Crystal record: La2Al2SiGeO10 (C2)

La2Al2SiGeO10 was derived from LaAlGeO5 (C2/c) by replacing 50% of the Ge by Si in an ordered pattern.

VASP relaxed the cell in HSE06, with PBE PAW potentials (O, Al, Si, Ge_d, La), a 520 eV cutoff, Gaussian smearing of 0.02 eV, 25% exact exchange screened at 0.2 1/Å, and energies, forces and stresses corrected to twice the k-points along each axis by r2SCAN's change. A copy was also relaxed with r2SCAN (VASP) and the machine-learned potential SevenNet-l3i5+D3(BJ).

Computing times, on virtual CPUs of a shared Intel Xeon server
Method | k-points | One run
HSE06 (VASP) | 3×3×3 | 17 min on 16 CPUs
r2SCAN (VASP) | 5×5×4 | 2 min on 12 CPUs
OFR2 (VASP) | 5×5×4 | 7.5 min on 8 CPUs
RS-DDH (VASP) | 3×3×2 | 3.3 min on 16 CPUs
HSE06+BSE (VASP) | 4×4×3 | 10 min on 16 CPUs
SevenNet-l3i5+D3(BJ) | n/a | 1.1 s on 1 CPU
One run is the wall time to compute the 16-atom cell from scratch, at fixed geometry with those k-points, plus any analysis of its bands, orbitals and charges, which differs between methods. One run of RS-DDH (VASP) leaves out the run for its permittivity. Semilocal runs correct the energies, forces and stresses of HSE06 (VASP) for a coarse k-mesh, and a single run's time leaves them out. The time of a method with +BSE in its name includes its semilocal bands and screening, but not the run whose gap it borrows.

The HSE06 k-mesh is coarse, which can put its gap about 0.05 eV off.

The crystal is monoclinic (C2). Its primitive cell in POSCAR format:
La2Al2SiGeO10
1.0
3.3228 -4.416 0.0121
3.3228 4.416 0.0121
-2.4621 0 6.367
O Al Si Ge La
10 2 1 1 2
Direct
0.9341 0.0659 0.75
0.0652 0.9348 0.25
0.9079 0.3066 0.1021
0.1056 0.6962 0.8889
0.6934 0.0921 0.3979
0.3038 0.8944 0.6111
0.7538 0.6171 0.4299
0.2444 0.3973 0.5841
0.3829 0.2462 0.0701
0.6027 0.7556 0.9159
0.9995 0.9945 0.5021
0.0055 0.0005 0.9979
0.3135 0.6865 0.75
0.6881 0.3119 0.25
0.6712 0.3288 0.75
0.3283 0.6717 0.25

Method | Band gap (eV) | Formation energy (eV/atom) | Volume per atom (Å³) | Harmonic-mean electron mass (m_e)
HSE06 | 6.02 | −3.075 | 11.69 | n/a
r2SCAN | 4.77 | −3.220 | 11.71 | 0.496
SevenNet-l3i5+D3(BJ) | n/a | −2.995 | 11.76 | n/a

LDA in the program GPAW has no result, as it didn't converge within the allowed steps. rSCAN in the program GPAW has no result, as it didn't converge within the allowed steps.

At 0 K, PBEsol in the program VASP finds it unstable against strain.